Relaxed structures: VMo2B2

Films of VMo2B2 with (101) faces were cut to different thicknesses. Each has the bulk's composition, and bare surfaces. Indices refer to the conventional cell of the ordered crystal (P4/mbm). The in-plane lattice was held at the bulk's, and all atoms relaxed.

VMo2B2 (P4/mbm), relaxed in PBEsol:
{"group": "P4/mbm", "cell": {"a": 5.849, "c": 3.105}, "sites": [["B", "4g", 0.1135, 0.3865, 0], ["Mo", "4h", 0.1777, 0.6777, 0.5], ["V", "2a", 0, 0, 0]]}

The (101) surface of VMo2B2 (P4/mbm), 5.5 Å film, relaxed in r2SCAN:
20
Lattice="5.8774 0 0 0 6.6552 0 0 0 18.09" pbc="T T F"
Mo 4.784 0.916 6.697
B 2.272 4.576 6.817
V 0.022 5.313 7.018
B 3.575 5.707 7.176
Mo 1.109 2.868 7.583
Mo 3.935 3.563 7.852
B 0.673 0.605 8.06
V 2.961 1.109 8.327
B 5.241 1.759 8.654
Mo 1.877 5.458 8.885
Mo 4.816 6.058 9.205
B 2.302 3.102 9.436
V 0.022 3.753 9.763
B 3.612 4.256 10.03
Mo 0.996 1.299 10.238
Mo 4.047 1.994 10.507
B 0.636 5.809 10.914
V 2.961 6.204 11.072
B 5.211 0.285 11.273
Mo 1.846 3.945 11.393

The (101) surface of VMo2B2 (P4/mbm), 5.5 Å film, relaxed in PBEsol:
20
Lattice="5.8493 0 0 0 6.6225 0 0 0 18.09" pbc="T T F"
Mo 4.769 0.918 6.709
B 2.257 4.56 6.825
V 0.018 5.279 7.019
B 3.556 5.689 7.202
Mo 1.101 2.851 7.582
Mo 3.923 3.544 7.857
B 0.673 0.597 8.062
V 2.941 1.104 8.331
B 5.216 1.753 8.661
Mo 1.868 5.425 8.884
Mo 4.793 6.035 9.206
B 2.292 3.084 9.429
V 0.017 3.734 9.759
B 3.598 4.241 10.028
Mo 0.998 1.293 10.233
Mo 4.025 1.986 10.508
B 0.632 5.771 10.888
V 2.942 6.18 11.071
B 5.182 0.278 11.265
Mo 1.844 3.92 11.381

The (101) surface of VMo2B2 (P4/mbm), 6.9 Å film, relaxed in r2SCAN:
25
Lattice="5.8774 0 0 0 6.6552 0 0 0 19.4614" pbc="T T F"
Mo 4.76 0.908 6.676
B 2.257 4.579 6.833
V 0.01 5.288 7.037
B 3.575 5.705 7.169
Mo 1.113 2.868 7.566
Mo 3.943 3.563 7.885
B 0.665 0.604 8.002
V 2.943 1.102 8.262
B 5.244 1.733 8.65
Mo 1.891 5.451 8.888
Mo 4.848 6.109 9.219
B 2.277 3.148 9.45
V 0 3.729 9.731
B 3.6 4.309 10.012
Mo 1.03 1.348 10.243
Mo 3.987 2.006 10.574
B 0.633 5.724 10.811
V 2.934 6.355 11.199
B 5.212 0.199 11.459
Mo 1.934 3.895 11.576
Mo 4.764 4.589 11.895
B 2.303 1.753 12.292
V 5.868 2.169 12.424
B 3.621 2.878 12.628
Mo 1.117 6.55 12.786

The (101) surface of VMo2B2 (P4/mbm), 6.9 Å film, relaxed in PBEsol:
25
Lattice="5.8493 0 0 0 6.6225 0 0 0 19.4614" pbc="T T F"
Mo 4.749 0.908 6.69
B 2.241 4.566 6.845
V 0.011 5.257 7.041
B 3.561 5.687 7.199
Mo 1.104 2.853 7.569
Mo 3.926 3.549 7.893
B 0.667 0.595 8.013
V 2.926 1.099 8.267
B 5.22 1.73 8.658
Mo 1.883 5.421 8.894
Mo 4.819 6.084 9.225
B 2.265 3.131 9.447
V 0 3.71 9.731
B 3.584 4.29 10.014
Mo 1.03 1.337 10.237
Mo 3.966 2 10.567
B 0.63 5.691 10.803
V 2.923 6.321 11.194
B 5.182 0.203 11.448
Mo 1.923 3.872 11.568
Mo 4.746 4.567 11.892
B 2.289 1.733 12.262
V 5.838 2.164 12.421
B 3.608 2.855 12.616
Mo 1.1 6.513 12.771

The (101) surface of VMo2B2 (P4/mbm), 8.2 Å film, relaxed in r2SCAN:
30
Lattice="5.8774 0 0 0 6.6552 0 0 0 20.8327" pbc="T T F"
Mo 4.766 0.9 6.686
B 2.258 4.586 6.825
V 0.029 5.28 7.013
B 3.583 5.714 7.172
Mo 1.112 2.864 7.579
Mo 3.944 3.58 7.865
B 0.661 0.602 7.999
V 2.947 1.1 8.269
B 5.232 1.742 8.65
Mo 1.882 5.454 8.874
Mo 4.844 6.124 9.254
B 2.296 3.136 9.431
V 0.01 3.727 9.684
B 3.594 4.3 10.002
Mo 1.046 1.328 10.24
Mo 3.985 2.071 10.593
B 0.655 5.754 10.831
V 2.949 6.326 11.149
B 5.235 0.262 11.402
Mo 1.905 3.93 11.579
Mo 4.821 4.599 11.959
B 2.294 1.656 12.183
V 0.008 2.298 12.564
B 3.599 2.797 12.834
Mo 1.006 6.473 12.968
Mo 4.051 0.534 13.254
B 0.644 4.339 13.661
V 2.968 4.773 13.82
B 5.196 5.468 14.008
Mo 1.827 2.498 14.147

The (101) surface of VMo2B2 (P4/mbm), 8.2 Å film, relaxed in PBEsol:
30
Lattice="5.8493 0 0 0 6.6225 0 0 0 20.8327" pbc="T T F"
Mo 4.752 0.902 6.705
B 2.242 4.572 6.841
V 0.027 5.251 7.022
B 3.568 5.694 7.206
Mo 1.103 2.848 7.585
Mo 3.926 3.563 7.877
B 0.663 0.595 8.012
V 2.928 1.096 8.279
B 5.206 1.739 8.663
Mo 1.874 5.426 8.884
Mo 4.817 6.098 9.259
B 2.282 3.12 9.434
V 0.011 3.711 9.684
B 3.579 4.282 10.008
Mo 1.041 1.32 10.24
Mo 3.966 2.061 10.593
B 0.654 5.722 10.825
V 2.936 6.293 11.149
B 5.207 0.262 11.399
Mo 1.893 3.906 11.574
Mo 4.799 4.578 11.949
B 2.281 1.642 12.17
V 0.003 2.285 12.554
B 3.588 2.786 12.82
Mo 1.002 6.441 12.955
Mo 4.028 0.533 13.247
B 0.644 4.309 13.626
V 2.952 4.753 13.811
B 5.167 5.432 13.992
Mo 1.827 2.479 14.128

The (101) surface of VMo2B2 (P4/mbm), 9.6 Å film, relaxed in r2SCAN:
35
Lattice="5.8774 0 0 0 6.6552 0 0 0 22.2041" pbc="T T F"
Mo 4.755 0.902 6.681
B 2.244 4.585 6.819
V 0.011 5.284 7.011
B 3.566 5.714 7.158
Mo 1.106 2.872 7.566
Mo 3.936 3.582 7.871
B 0.657 0.607 7.989
V 2.936 1.108 8.255
B 5.224 1.748 8.648
Mo 1.88 5.451 8.879
Mo 4.833 6.121 9.228
B 2.29 3.147 9.424
V 0.006 3.729 9.691
B 3.605 4.307 10.004
Mo 1.038 1.341 10.226
Mo 3.97 2.066 10.616
B 0.643 5.751 10.805
V 2.939 6.325 11.102
B 5.234 0.243 11.399
Mo 1.908 3.928 11.588
Mo 4.839 4.653 11.978
B 2.272 1.687 12.2
V 5.871 2.265 12.513
B 3.588 2.847 12.78
Mo 1.044 6.528 12.976
Mo 3.998 0.543 13.325
B 0.654 4.246 13.556
V 2.941 4.886 13.949
B 5.22 5.388 14.216
Mo 1.941 2.412 14.333
Mo 4.771 3.122 14.638
B 2.312 0.28 15.046
V 5.867 0.71 15.193
B 3.633 1.409 15.385
Mo 1.122 5.092 15.523

The (101) surface of VMo2B2 (P4/mbm), 9.6 Å film, relaxed in PBEsol:
35
Lattice="5.8493 0 0 0 6.6225 0 0 0 22.2041" pbc="T T F"
Mo 4.739 0.907 6.705
B 2.23 4.57 6.838
V 0.01 5.253 7.025
B 3.551 5.695 7.196
Mo 1.099 2.853 7.576
Mo 3.92 3.565 7.885
B 0.66 0.597 8.005
V 2.918 1.104 8.271
B 5.199 1.744 8.665
Mo 1.87 5.42 8.891
Mo 4.807 6.096 9.24
B 2.276 3.13 9.431
V 0.006 3.712 9.696
B 3.591 4.29 10.014
Mo 1.036 1.333 10.228
Mo 3.951 2.059 10.619
B 0.643 5.718 10.805
V 2.925 6.294 11.102
B 5.206 0.246 11.399
Mo 1.898 3.905 11.586
Mo 4.814 4.631 11.976
B 2.258 1.674 12.191
V 5.843 2.253 12.509
B 3.573 2.834 12.773
Mo 1.042 6.491 12.964
Mo 3.979 0.544 13.313
B 0.651 4.22 13.539
V 2.932 4.861 13.933
B 5.19 5.367 14.199
Mo 1.929 2.399 14.319
Mo 4.75 3.111 14.628
B 2.298 0.27 15.008
V 5.84 0.712 15.179
B 3.62 1.395 15.366
Mo 1.11 5.058 15.499
